Relaxed structures: HfSnS2Te2

In HfSnS2Te2, one Te atom in 12 (site 4 of 4) was replaced by Cl, As or Bi. All runs used one cell of 36 atoms, in which the atoms and the lattice relaxed.

HfSnS2Te2 (P3m1), relaxed in rVV10:
{"group": "P3m1", "cell": {"a": 3.852, "c": 25.73}, "sites": [["Hf", "1a", 0, 0, 0.2674], ["Hf", "1a", 0, 0, 0.7325], ["S", "1b", "1/3", "2/3", 0.3203], ["S", "1b", "1/3", "2/3", 0.546], ["S", "1c", "2/3", "1/3", 0.2137], ["S", "1c", "2/3", "1/3", 0.4324], ["Sn", "1a", 0, 0, 0.0113], ["Sn", "1a", 0, 0, 0.4889], ["Te", "1b", "1/3", "2/3", 0.0893], ["Te", "1b", "1/3", "2/3", 0.8048], ["Te", "1c", "2/3", "1/3", 0.6608], ["Te", "1c", "2/3", "1/3", 0.9325]]}

Cl substituting for Te (site 4 of 4) in HfSnS2Te2 (P3m1), 1 in 12, relaxed in r2SCAN+D3(BJ):
{"group": "P31m", "cell": {"a": 6.6, "c": 25.512}, "sites": [["Cl", "1a", 0, 0, 0.7904], ["Hf", "3c", 0, 0.6569, 0.7351], ["Hf", "3c", 0, 0.6667, 0.2651], ["S", "1a", 0, 0, 0.3179], ["S", "1a", 0, 0, 0.5462], ["S", "2b", "1/3", "2/3", 0.3179], ["S", "2b", "1/3", "2/3", 0.5463], ["S", "3c", 0, 0.3333, 0.4353], ["S", "3c", 0, 0.3334, 0.2117], ["Sn", "3c", 0, 0.6665, 0.0106], ["Sn", "3c", 0, 0.6666, 0.4904], ["Te", "1a", 0, 0, 0.0835], ["Te", "2b", "1/3", "2/3", 0.0835], ["Te", "2b", "1/3", "2/3", 0.808], ["Te", "3c", 0, 0.3305, 0.6648], ["Te", "3c", 0, 0.3319, 0.9371]]}

Cl substituting for Te (site 4 of 4) in HfSnS2Te2 (P3m1), 1 in 12, relaxed in rVV10:
{"group": "P31m", "cell": {"a": 6.648, "c": 25.715}, "sites": [["Cl", "1a", 0, 0, 0.7885], ["Hf", "3c", 0, 0.6562, 0.7325], ["Hf", "3c", 0, 0.6667, 0.2677], ["S", "1a", 0, 0, 0.3209], ["S", "1a", 0, 0, 0.5476], ["S", "2b", "1/3", "2/3", 0.3209], ["S", "2b", "1/3", "2/3", 0.5477], ["S", "3c", 0, 0.3334, 0.2138], ["S", "3c", 0, 0.3334, 0.4335], ["Sn", "3c", 0, 0.6656, 0.0109], ["Sn", "3c", 0, 0.6666, 0.4901], ["Te", "1a", 0, 0, 0.0889], ["Te", "2b", "1/3", "2/3", 0.0895], ["Te", "2b", "1/3", "2/3", 0.8066], ["Te", "3c", 0, 0.3299, 0.9316], ["Te", "3c", 0, 0.3304, 0.6614]]}

As substituting for Te (site 4 of 4) in HfSnS2Te2 (P3m1), 1 in 12, relaxed in r2SCAN+D3(BJ):
{"group": "P31m", "cell": {"a": 6.59, "c": 25.478}, "sites": [["As", "1a", 0, 0, 0.1991], ["Hf", "3c", 0, 0.3201, 0.2596], ["Hf", "3c", 0, 0.3333, 0.736], ["S", "1a", 0, 0, 0.4546], ["S", "1a", 0, 0, 0.6831], ["S", "2b", "1/3", "2/3", 0.4548], ["S", "2b", "1/3", "2/3", 0.6831], ["S", "3c", 0, 0.6666, 0.7896], ["S", "3c", 0, 0.6669, 0.5657], ["Sn", "3c", 0, 0.3332, 0.5102], ["Sn", "3c", 0, 0.334, 0.9918], ["Te", "1a", 0, 0, 0.9183], ["Te", "2b", "1/3", "2/3", 0.1898], ["Te", "2b", "1/3", "2/3", 0.918], ["Te", "3c", 0, 0.6592, 0.3327], ["Te", "3c", 0, 0.6686, 0.0655]]}

As substituting for Te (site 4 of 4) in HfSnS2Te2 (P3m1), 1 in 12, relaxed in rVV10:
{"group": "P31m", "cell": {"a": 6.649, "c": 25.655}, "sites": [["As", "1a", 0, 0, 0.7986], ["Hf", "3c", 0, 0.6667, 0.2666], ["Hf", "3c", 0, 0.68, 0.7368], ["S", "1a", 0, 0, 0.3199], ["S", "1a", 0, 0, 0.5469], ["S", "2b", "1/3", "2/3", 0.32], ["S", "2b", "1/3", "2/3", 0.5466], ["S", "3c", 0, 0.3331, 0.4326], ["S", "3c", 0, 0.3334, 0.2126], ["Sn", "3c", 0, 0.6656, 0.0094], ["Sn", "3c", 0, 0.6669, 0.4895], ["Te", "1a", 0, 0, 0.0874], ["Te", "2b", "1/3", "2/3", 0.088], ["Te", "2b", "1/3", "2/3", 0.8076], ["Te", "3c", 0, 0.3303, 0.9306], ["Te", "3c", 0, 0.3408, 0.6627]]}

Bi substituting for Te (site 4 of 4) in HfSnS2Te2 (P3m1), 1 in 12, relaxed in r2SCAN+D3(BJ):
{"group": "P31m", "cell": {"a": 6.595, "c": 25.574}, "sites": [["Bi", "1a", 0, 0, 0.1854], ["Hf", "3c", 0, 0.3313, 0.2646], ["Hf", "3c", 0, 0.3333, 0.7356], ["S", "1a", 0, 0, 0.4555], ["S", "1a", 0, 0, 0.6829], ["S", "2b", "1/3", "2/3", 0.4556], ["S", "2b", "1/3", "2/3", 0.6829], ["S", "3c", 0, 0.6667, 0.5661], ["S", "3c", 0, 0.6667, 0.7889], ["Sn", "3c", 0, 0.3333, 0.511], ["Sn", "3c", 0, 0.334, 0.9899], ["Te", "1a", 0, 0, 0.9171], ["Te", "2b", "1/3", "2/3", 0.1923], ["Te", "2b", "1/3", "2/3", 0.9165], ["Te", "3c", 0, 0.6643, 0.3354], ["Te", "3c", 0, 0.666, 0.0634]]}

Bi substituting for Te (site 4 of 4) in HfSnS2Te2 (P3m1), 1 in 12, relaxed in rVV10:
{"group": "P31m", "cell": {"a": 6.638, "c": 25.827}, "sites": [["Bi", "1a", 0, 0, 0.1857], ["Hf", "3c", 0, 0.3327, 0.2683], ["Hf", "3c", 0, 0.3333, 0.7329], ["S", "1a", 0, 0, 0.4542], ["S", "1a", 0, 0, 0.6799], ["S", "2b", "1/3", "2/3", 0.4543], ["S", "2b", "1/3", "2/3", 0.6799], ["S", "3c", 0, 0.6667, 0.5679], ["S", "3c", 0, 0.6667, 0.7868], ["Sn", "3c", 0, 0.3333, 0.5114], ["Sn", "3c", 0, 0.3346, 0.9885], ["Te", "1a", 0, 0, 0.9111], ["Te", "2b", "1/3", "2/3", 0.1946], ["Te", "2b", "1/3", "2/3", 0.91], ["Te", "3c", 0, 0.6647, 0.3398], ["Te", "3c", 0, 0.6655, 0.0683]]}
